Relaxed structures: Zn3P2O8

A uniaxial stress strained Zn3P2O8 along [010]. Positive strain is tensile. The atoms and the rest of the lattice relaxed, so that the only stress is the imposed one.

Zn3P2O8 (P-1), relaxed in HSE06:
{"group": "P-1", "cell": {"a": 4.956, "b": 5.182, "c": 6.561, "alpha": 72.89, "beta": 86.65, "gamma": 67.53}, "sites": [["O", "2i", 0.132, 0.6672, 0.67], ["O", "2i", 0.2366, 0.2246, 0.9879], ["O", "2i", 0.3519, 0.6254, 0.1793], ["O", "2i", 0.3977, 0.1584, 0.633], ["P", "2i", 0.3512, 0.3605, 0.7755], ["Zn", "1a", 0, 0, 0], ["Zn", "2i", 0.289, 0.249, 0.3113]]}

Zn3P2O8 (P-1), relaxed in r2SCAN+D4:
{"group": "P-1", "cell": {"a": 4.922, "b": 5.118, "c": 6.467, "alpha": 72.46, "beta": 86.07, "gamma": 67.44}, "sites": [["O", "2i", 0.1386, 0.6833, 0.6689], ["O", "2i", 0.2367, 0.2289, 0.9911], ["O", "2i", 0.3432, 0.6265, 0.1806], ["O", "2i", 0.3926, 0.165, 0.6304], ["P", "2i", 0.3535, 0.3679, 0.7747], ["Zn", "1a", 0, 0, 0], ["Zn", "2i", 0.2836, 0.2425, 0.3122]]}

Zn3P2O8 (P-1), -0.75% uniaxial strain along [010], relaxed in HSE06:
{"group": "P-1", "cell": {"a": 4.964, "b": 5.143, "c": 6.578, "alpha": 73.13, "beta": 86.78, "gamma": 67.55}, "sites": [["O", "2i", 0.1311, 0.6712, 0.6721], ["O", "2i", 0.2371, 0.2248, 0.987], ["O", "2i", 0.3527, 0.6238, 0.1795], ["O", "2i", 0.3966, 0.1601, 0.6324], ["P", "2i", 0.3506, 0.3623, 0.7759], ["Zn", "1a", 0, 0, 0], ["Zn", "2i", 0.2885, 0.2475, 0.312]]}

Zn3P2O8 (P-1), -0.75% uniaxial strain along [010], relaxed in PBEsol:
{"group": "P-1", "cell": {"a": 4.95, "b": 5.105, "c": 6.539, "alpha": 73.08, "beta": 86.56, "gamma": 67.36}, "sites": [["O", "2i", 0.1318, 0.6827, 0.6714], ["O", "2i", 0.2365, 0.2257, 0.9899], ["O", "2i", 0.3476, 0.6234, 0.1791], ["O", "2i", 0.3938, 0.1623, 0.6299], ["P", "2i", 0.3506, 0.3666, 0.7756], ["Zn", "1a", 0, 0, 0], ["Zn", "2i", 0.2866, 0.2448, 0.3114]]}

Zn3P2O8 (P-1), -0.75% uniaxial strain along [010], relaxed in r2SCAN:
{"group": "P-1", "cell": {"a": 4.947, "b": 5.108, "c": 6.514, "alpha": 72.86, "beta": 86.45, "gamma": 67.5}, "sites": [["O", "2i", 0.1351, 0.6821, 0.6713], ["O", "2i", 0.237, 0.2276, 0.9893], ["O", "2i", 0.3469, 0.6244, 0.1799], ["O", "2i", 0.3934, 0.1648, 0.6302], ["P", "2i", 0.3519, 0.3676, 0.7752], ["Zn", "1a", 0, 0, 0], ["Zn", "2i", 0.2853, 0.243, 0.3118]]}

Zn3P2O8 (P-1), -0.75% uniaxial strain along [010], relaxed in r2SCAN+D4:
{"group": "P-1", "cell": {"a": 4.932, "b": 5.08, "c": 6.479, "alpha": 72.7, "beta": 86.2, "gamma": 67.43}, "sites": [["O", "2i", 0.1376, 0.6879, 0.6714], ["O", "2i", 0.2374, 0.2291, 0.9902], ["O", "2i", 0.3438, 0.625, 0.1807], ["O", "2i", 0.3916, 0.1674, 0.6294], ["P", "2i", 0.3529, 0.3701, 0.7751], ["Zn", "1a", 0, 0, 0], ["Zn", "2i", 0.283, 0.2406, 0.3125]]}

Zn3P2O8 (P-1), -1.5% uniaxial strain along [010], relaxed in HSE06:
{"group": "P-1", "cell": {"a": 4.973, "b": 5.104, "c": 6.594, "alpha": 73.37, "beta": 86.91, "gamma": 67.56}, "sites": [["O", "2i", 0.1302, 0.6753, 0.6743], ["O", "2i", 0.2376, 0.225, 0.9861], ["O", "2i", 0.3534, 0.6222, 0.1797], ["O", "2i", 0.3955, 0.1619, 0.6316], ["P", "2i", 0.3499, 0.3642, 0.7762], ["Zn", "1a", 0, 0, 0], ["Zn", "2i", 0.2881, 0.2459, 0.3127]]}

Zn3P2O8 (P-1), -1.5% uniaxial strain along [010], relaxed in PBEsol:
{"group": "P-1", "cell": {"a": 4.959, "b": 5.067, "c": 6.552, "alpha": 73.35, "beta": 86.72, "gamma": 67.34}, "sites": [["O", "2i", 0.1306, 0.6873, 0.6741], ["O", "2i", 0.2371, 0.2259, 0.9889], ["O", "2i", 0.3484, 0.6219, 0.1791], ["O", "2i", 0.3927, 0.1647, 0.6289], ["P", "2i", 0.3499, 0.3688, 0.776], ["Zn", "1a", 0, 0, 0], ["Zn", "2i", 0.2862, 0.2431, 0.3117]]}

Zn3P2O8 (P-1), -1.5% uniaxial strain along [010], relaxed in r2SCAN:
{"group": "P-1", "cell": {"a": 4.957, "b": 5.069, "c": 6.527, "alpha": 73.11, "beta": 86.58, "gamma": 67.48}, "sites": [["O", "2i", 0.1341, 0.6867, 0.6738], ["O", "2i", 0.2376, 0.2278, 0.9883], ["O", "2i", 0.3477, 0.6229, 0.18], ["O", "2i", 0.3924, 0.1671, 0.6292], ["P", "2i", 0.3513, 0.3697, 0.7756], ["Zn", "1a", 0, 0, 0], ["Zn", "2i", 0.2847, 0.2412, 0.3123]]}

Zn3P2O8 (P-1), -1.5% uniaxial strain along [010], relaxed in r2SCAN+D4:
{"group": "P-1", "cell": {"a": 4.942, "b": 5.041, "c": 6.492, "alpha": 72.95, "beta": 86.32, "gamma": 67.4}, "sites": [["O", "2i", 0.1366, 0.6926, 0.6741], ["O", "2i", 0.238, 0.2293, 0.9893], ["O", "2i", 0.3445, 0.6234, 0.1808], ["O", "2i", 0.3908, 0.1701, 0.6283], ["P", "2i", 0.3524, 0.3723, 0.7755], ["Zn", "1a", 0, 0, 0], ["Zn", "2i", 0.2824, 0.2387, 0.3129]]}

Zn3P2O8 (P-1), -2.25% uniaxial strain along [010], relaxed in HSE06:
{"group": "P-1", "cell": {"a": 4.982, "b": 5.065, "c": 6.611, "alpha": 73.63, "beta": 87.05, "gamma": 67.56}, "sites": [["O", "2i", 0.1291, 0.6796, 0.6766], ["O", "2i", 0.238, 0.2252, 0.9851], ["O", "2i", 0.3543, 0.6206, 0.1798], ["O", "2i", 0.3943, 0.164, 0.6308], ["P", "2i", 0.3492, 0.3662, 0.7765], ["Zn", "1a", 0, 0, 0], ["Zn", "2i", 0.2876, 0.2443, 0.3133]]}

Zn3P2O8 (P-1), -2.25% uniaxial strain along [010], relaxed in PBEsol:
{"group": "P-1", "cell": {"a": 4.97, "b": 5.028, "c": 6.568, "alpha": 73.65, "beta": 86.87, "gamma": 67.3}, "sites": [["O", "2i", 0.1292, 0.6921, 0.6769], ["O", "2i", 0.2377, 0.226, 0.9878], ["O", "2i", 0.3494, 0.6201, 0.1791], ["O", "2i", 0.3915, 0.1674, 0.6278], ["P", "2i", 0.3491, 0.3711, 0.7764], ["Zn", "1a", 0, 0, 0], ["Zn", "2i", 0.2859, 0.2414, 0.3121]]}

Zn3P2O8 (P-1), -2.25% uniaxial strain along [010], relaxed in r2SCAN:
{"group": "P-1", "cell": {"a": 4.967, "b": 5.03, "c": 6.541, "alpha": 73.37, "beta": 86.71, "gamma": 67.45}, "sites": [["O", "2i", 0.1329, 0.6914, 0.6764], ["O", "2i", 0.2382, 0.2279, 0.9873], ["O", "2i", 0.3485, 0.6212, 0.18], ["O", "2i", 0.3914, 0.1697, 0.6281], ["P", "2i", 0.3507, 0.3719, 0.776], ["Zn", "1a", 0, 0, 0], ["Zn", "2i", 0.2842, 0.2394, 0.3127]]}

Zn3P2O8 (P-1), -2.25% uniaxial strain along [010], relaxed in r2SCAN+D4:
{"group": "P-1", "cell": {"a": 4.953, "b": 5.003, "c": 6.506, "alpha": 73.22, "beta": 86.45, "gamma": 67.35}, "sites": [["O", "2i", 0.1352, 0.6975, 0.6769], ["O", "2i", 0.2386, 0.2293, 0.9881], ["O", "2i", 0.3454, 0.6217, 0.1808], ["O", "2i", 0.3899, 0.1729, 0.627], ["P", "2i", 0.3517, 0.3747, 0.7759], ["Zn", "1a", 0, 0, 0], ["Zn", "2i", 0.2819, 0.2369, 0.3133]]}

Zn3P2O8 (P-1), -2.25% uniaxial strain along [010], other dimensions held, relaxed in HSE06:
{"group": "P-1", "cell": {"a": 4.94, "b": 5.065, "c": 6.549, "alpha": 73.26, "beta": 86.93, "gamma": 67.99}, "sites": [["O", "2i", 0.1347, 0.6802, 0.6741], ["O", "2i", 0.2389, 0.2268, 0.9879], ["O", "2i", 0.3483, 0.6231, 0.1805], ["O", "2i", 0.3924, 0.1637, 0.6313], ["P", "2i", 0.3517, 0.3666, 0.7761], ["Zn", "1a", 0, 0, 0], ["Zn", "2i", 0.2852, 0.2423, 0.3135]]}

Zn3P2O8 (P-1), -2.25% uniaxial strain along [010], other dimensions held, relaxed in PBEsol:
{"group": "P-1", "cell": {"a": 4.924, "b": 5.028, "c": 6.513, "alpha": 73.18, "beta": 86.68, "gamma": 67.83}, "sites": [["O", "2i", 0.1354, 0.6919, 0.6732], ["O", "2i", 0.2382, 0.2277, 0.9905], ["O", "2i", 0.3434, 0.6224, 0.1805], ["O", "2i", 0.3897, 0.1659, 0.6289], ["P", "2i", 0.3517, 0.371, 0.7756], ["Zn", "1a", 0, 0, 0], ["Zn", "2i", 0.2831, 0.2393, 0.3134]]}

Zn3P2O8 (P-1), -2.25% uniaxial strain along [010], other dimensions held, relaxed in r2SCAN:
{"group": "P-1", "cell": {"a": 4.922, "b": 5.03, "c": 6.487, "alpha": 73.0, "beta": 86.6, "gamma": 67.96}, "sites": [["O", "2i", 0.1385, 0.691, 0.6733], ["O", "2i", 0.2388, 0.2294, 0.99], ["O", "2i", 0.3428, 0.6235, 0.1813], ["O", "2i", 0.3892, 0.1683, 0.6292], ["P", "2i", 0.3529, 0.3718, 0.7754], ["Zn", "1a", 0, 0, 0], ["Zn", "2i", 0.2819, 0.2374, 0.3139]]}

Zn3P2O8 (P-1), -2.25% uniaxial strain along [010], other dimensions held, relaxed in r2SCAN+D4:
{"group": "P-1", "cell": {"a": 4.906, "b": 5.003, "c": 6.455, "alpha": 72.83, "beta": 86.35, "gamma": 67.9}, "sites": [["O", "2i", 0.141, 0.6966, 0.6734], ["O", "2i", 0.2392, 0.2309, 0.9909], ["O", "2i", 0.3397, 0.624, 0.1823], ["O", "2i", 0.3875, 0.1709, 0.6285], ["P", "2i", 0.354, 0.3743, 0.7752], ["Zn", "1a", 0, 0, 0], ["Zn", "2i", 0.2797, 0.2349, 0.3148]]}
